Trigonal Na2ScO6Cl from first principles

Na2ScO6Cl was built from Na2ScO6I (R-3) by replacing I by Cl.

Structure relaxed by HSE06 in our DFT code. Relaxed separately: r2SCAN (our DFT code).

Computing times, on virtual CPUs of a shared AMD EPYC server
Method | k-points | One run
HSE06 (our DFT code) | 6×6×6 | 50 s on 2 CPUs
r2SCAN (our DFT code) | 6×6×6 | 33 s on 1 CPU
MS2 (VASP) | 6×6×6 | not given
DD-r2SCANH (our DFT code) | 3×3×3 | 38 s on 1 CPU
RPA@r2SCAN (VASP) | n/a | not given
One run is the wall time to compute the 10-atom cell from scratch, at fixed geometry with those k-points, plus any analysis of its bands, orbitals and charges, which differs between methods. One run of DD-r2SCANH (our DFT code) leaves out the run for its permittivity. The RPA's time for a cell covers about twenty starts of its program, on the primitive cell and several k-meshes, which count as one run.

The crystal is trigonal (R-3). Its primitive cell in JSON:
{"lattice_angstrom": [[2.605, 1.504, 4.2283], [-2.605, 1.504, 4.2283], [0.0, -3.008, 4.2283]], "species": ["O", "O", "O", "O", "O", "O", "Na", "Na", "Sc", "Cl"], "fractional": [[0.2309, 0.3277, 0.7176], [0.7691, 0.6723, 0.2824], [0.3277, 0.7176, 0.2309], [0.6723, 0.2824, 0.7691], [0.7176, 0.2309, 0.3277], [0.2824, 0.7691, 0.6723], [0.7489, 0.7489, 0.7489], [0.2511, 0.2511, 0.2511], [0.0, 0.0, 0.0], [0.5, 0.5, 0.5]]}

Band gap (eV): HSE06 gives 3.11, r2SCAN gives 1.56
Formation energy (eV/atom): HSE06 gives −1.006, r2SCAN gives −1.159
Volume per atom (Å³): HSE06 gives 9.94, r2SCAN gives 10.05
Harmonic-mean electron mass (m_e): r2SCAN gives 0.803

In HSE06 the gap is indirect. rVV10 in our DFT code disagrees on the harmonic-mean electron mass, giving 1.227 m_e. The machine-learned potential MACE-MPA-0 disagrees on the volume per atom, giving 11.06 Å³.

At 0 K, HSE06 finds no imaginary vibration at the zone centre, though the machine-learned potential MACE-MPA-0 finds it unstable, with imaginary vibration at the zone centre (down to 211i cm⁻¹). The RPA's numerical error is about 5 meV per atom in a crystal with a clear gap and 15 in one without, or at times three times that, so it doesn't resolve smaller differences. In RPA@r2SCAN (VASP), at the HSE06 geometry, this crystal's formation energy from the elements is −1.106 eV/atom.